Crystal record: BaSr2CaMg4Co4Cd8 (I4/mmm)

This crystal was built from BaMgCoGa2 (P4/mmm) by making a 1 + 1 superlattice of Ba and Sr (001) planes, then replacing 50% of the Ba by Ca in an ordered pattern, then replacing Ga by Cd.

The geometry is from r2SCAN (our DFT code, 500 eV cutoff) under symmetry constraints. Values from the hybrid HSE06 (our DFT code) and PBEsol (our DFT code) follow a separate relaxation.

Computing times, on virtual CPUs of a shared AMD EPYC server
Method | k-points | One run
r2SCAN (our DFT code) | 5×5×5 | 94 s on 2 CPUs
r2SCAN (VASP) | 5×5×5 | not given
PBEsol (our DFT code) | 5×5×5 | 71 s on 2 CPUs
r2SCAN (our DFT code, second run) | 5×5×5 | 53 s on 2 CPUs
HSEsol (our DFT code) | 5×5×5 | 88 s on 16 CPUs
HSE06 (our DFT code) | 5×5×5 | 84 s on 16 CPUs
One run is the wall time to compute the 20-atom cell from scratch, at fixed geometry with those k-points, plus any analysis of its bands, orbitals and charges, which differs between methods.

A machine-learned potential finds that this structure, once disturbed, distorts and gains at least 14 meV per atom. The properties listed below are for a state with no moment on Co. HSE06 tends to make a metal's bands too wide and its moments too large, so a GGA is often nearer to measurement. The density of states is a broadened average over interpolated bands, and can be 20% or more from the value at the Fermi level itself.

The crystal is tetragonal (I4/mmm). Its primitive cell in extended XYZ format, in Å:
20
Lattice="-5.0191 5.0191 0 -5.0191 -5.0191 0 5.0191 0 9.6395" pbc="T T T"
Mg -2.51 -2.51 0
Mg -2.51 2.51 0
Mg -2.51 -2.51 4.82
Mg -2.51 2.51 4.82
Co -2.51 -2.51 2.408
Co -2.51 2.51 2.408
Co -2.51 -2.51 7.232
Co -2.51 2.51 7.232
Cd -5.019 -2.722 2.406
Cd -5.019 2.722 2.406
Cd 0 2.297 7.233
Cd 0 -2.297 7.233
Cd -7.741 0 2.406
Cd -2.297 0 2.406
Cd 2.297 0 7.233
Cd -2.297 0 7.233
Sr -5.019 0 9.342
Sr -5.019 0 0.297
Ca 0 0 4.82
Ba -5.019 0 4.82

Property | r2SCAN | HSE06 | PBEsol
Formation energy (eV/atom) | 0.060 | 0.150 | 0.025
Volume per atom (Å³) | 24.28 | 24.41 | 23.77
Density of states within 0.4 eV of E_F (states/eV per atom) | 0.52 | 0.37 | 0.61
Highest phonon at Γ (cm⁻¹) | n/a | n/a | 381

It has no band gap in r2SCAN. It has none in HSEsol or HSE06 either.

At 0 K, PBEsol finds it unstable, with imaginary vibration at the zone centre (down to 29i cm⁻¹). In r2SCAN it is unstable against its elements.